Crystal record: HfNb3Si4 (Pmmm)

This crystal was derived from HfTi3Si4 (Pmm2; itself made from TiSi by substitution) by replacing Ti by Nb.

How was it computed?
We optimised the atoms and lattice with plane-wave PBEsol in VASP, keeping the symmetry. For comparison we relaxed it with the machine-learned potential PET-OMAD-S.

Computing times, on virtual CPUs of a shared server
Method | k-points | One run
PBEsol (VASP) | 11×5×9 | 4.1 min on 1 CPU
PET-OMAD-S | n/a | under 1 s on 1 CPU
One run is the wall time to compute the 8-atom cell from scratch, at fixed geometry with those k-points, plus any analysis of its bands, orbitals and charges, which differs between methods.

A machine-learned potential finds that this structure, once disturbed, distorts and gains at least 43 meV per atom. The density of states is a broadened average over interpolated bands, and can be 20% or more from the value at the Fermi level itself.

Where are the atoms?
data_HfNb3Si4
_symmetry_space_group_name_H-M 'Pmmm'
_symmetry_Int_Tables_number 47
_cell_length_a 3.594
_cell_length_b 4.64
_cell_length_c 7.574
_cell_angle_alpha 90
_cell_angle_beta 90
_cell_angle_gamma 90
loop_
_atom_site_label
_atom_site_fract_x
_atom_site_fract_y
_atom_site_fract_z
Si1 0 0 0.252
Si2 0.5 0.5 0.255
Nb1 0 0.5 0.5
Nb2 0.5 0 0.5
Nb3 0.5 0 0
Hf1 0 0.5 0

What does the calculation predict?
Method | Formation energy (eV/atom) | Volume per atom (Å³) | Bulk modulus (GPa) | Density of states at E_F (states/eV per atom)
PBEsol | −0.441 | 15.79 | n/a | 0.46
PET-OMAD-S | −0.441 | 15.88 | 156 | n/a

It has no band gap in PBEsol, and the states at the Fermi level are mainly Nb d.

What is known of its stability?
At 0 K, PET-OMAD-S finds it unstable, with imaginary vibration at the zone centre (down to 63i cm⁻¹).